Relaxed structures: BaSrNF

In BaSrNF, every Ba atom was replaced by Mg or Ca. Each began in the structure of BaSrNF, and the atoms and the lattice relaxed within its symmetry.

BaSrNF (R3m), relaxed in LDA (GPAW):
{"group": "R3m", "cell": {"a": 3.716, "c": 19.398}, "sites": [["Ba", "3a", 0, 0, 0.0029], ["F", "3a", 0, 0, 0.7761], ["N", "3a", 0, 0, 0.5926], ["Sr", "3a", 0, 0, 0.1864]]}

MgSrNF (R3m), unstable to distortion according to a learned potential, relaxed in LDA (SIESTA) (doubtful: it relaxed to a cell whose proportions differ from the given one's by over 8%):
{"group": "R3m", "cell": {"a": 3.472, "c": 18.604}, "sites": [["F", "3a", 0, 0, 0.7814], ["Mg", "3a", 0, 0, 0.9814], ["N", "3a", 0, 0, 0.6072], ["Sr", "3a", 0, 0, 0.188]]}

CaSrNF (R3m), unstable to distortion according to a learned potential, relaxed in LDA (GPAW):
{"group": "R3m", "cell": {"a": 3.518, "c": 18.359}, "sites": [["Ca", "3a", 0, 0, 0.9991], ["F", "3a", 0, 0, 0.2342], ["N", "3a", 0, 0, 0.3987], ["Sr", "3a", 0, 0, 0.8101]]}
